Trigonal HgGeO3 from first principles

HgGeO3 was built from HgSnO3 (R32; itself made from Al2O3 by substitution) by replacing Sn by Ge.

Method
The geometry is from PBEsol (Quantum ESPRESSO, 80 Ry cutoff) under symmetry constraints. Values from the machine-learned potential SevenNet-l3i5 follow a separate relaxation.

Computing times, on virtual CPUs of a shared server
Method | k-points | One run
PBEsol (Quantum ESPRESSO) | 7×7×7 | 2.4 min on 8 CPUs
SevenNet-l3i5 | n/a | under 1 s on 1 CPU
One run is the wall time to compute the 10-atom cell from scratch, at fixed geometry with those k-points, plus any analysis of its bands, orbitals and charges, which differs between methods.

The density of states is a broadened average over interpolated bands, and can be 20% or more from the value at the Fermi level itself. The orbitals' densities at the program's own Fermi level add up to more than the PBEsol density of states. Two such values in three are over 10% too low, and some by half.

Properties
Property | Method and value
Formation energy (eV/atom) | PBEsol gives −1.021
Volume per atom (Å³) | PBEsol gives 11.66, SevenNet-l3i5 gives 12.25
Bulk modulus (GPa) | SevenNet-l3i5 gives 141
Density of states at E_F (states/eV per atom) | PBEsol gives 0.03

It has no band gap in PBEsol, and the states at the Fermi level are mainly O p.

Stability
At 0 K, SevenNet-l3i5 finds it unstable, with imaginary vibration at the zone centre (down to 61i cm⁻¹).

Structure
The crystal is trigonal (R32). Its primitive cell in fractional coordinates:
a, b, c = 5.481, 5.481, 5.481 Å; α, β, γ = 60.05°, 60.05°, 60.05°
O 0.7494 0.2506 0
O 0.127 0.5 0.873
O 0.2506 0 0.7494
O 0 0.7494 0.2506
O 0.5 0.873 0.127
O 0.873 0.127 0.5
Ge 0.8948 0.8948 0.8948
Ge 0.1052 0.1052 0.1052
Hg 0.3794 0.3794 0.3794
Hg 0.6206 0.6206 0.6206